Crystal record: FeNi3B4 (Cm)

The starting structure is that of NiB (Cmcm), with 1/4 of the Ni replaced by Fe in one ordered arrangement.

How was it computed?
The geometry is from PBEsol (VASP, 520 eV cutoff) under symmetry constraints. Values from the machine-learned potential SevenNet-0 follow a separate relaxation.

Computing times, on virtual CPUs of a shared server
Method | k-points | One run
PBEsol (VASP) | 10×10×11 | 2.8 min on 8 CPUs
SevenNet-0 | n/a | under 1 s on 1 CPU
One run is the wall time to compute the 8-atom cell from scratch, at fixed geometry with those k-points, plus any analysis of its bands, orbitals and charges, which differs between methods.

The density of states is a broadened average over interpolated bands, and can be 20% or more from the value at the Fermi level itself. Bulk FeNi3B4 was computed with parallel spins. At its relaxed geometry under PBEsol, one antiparallel start ends within 15 meV per magnetic atom, so the true order is left open. The k-mesh alone can make changes of about 3% in the density of states, so its trend here is hardly resolved.

What does the calculation predict?
Property | PBEsol | SevenNet-0
Formation energy (eV/atom) | −0.355 | −0.295
Spin moment per atom (μB) | 0.05 | n/a
Volume per atom (Å³) | 7.79 | 8.05
Bulk modulus (GPa) | n/a | 257
Density of states at E_F (states/eV per atom) | 0.39 | n/a

It has no band gap in PBEsol, and the states at the Fermi level are mainly Fe d and Ni d.

What is known of its stability?
At 0 K, SevenNet-0 finds no imaginary vibration in a supercell of 64 atoms.

Where are the atoms?
The crystal is monoclinic, Cm (No. 8), with a = 5.770 Å, b = 5.960 Å, c = 3.901 Å, β = 111.7°. Its sites are B 4b (0.160, 0.248, 0.142), 2a (0.597, 0, 0.872), 2a (0.084, 0, 0.848); Fe 2a (0.946, 0, 0.274); Ni 4b (0.302, 0.248, 0.711), 2a (0.449, 0, 0.298).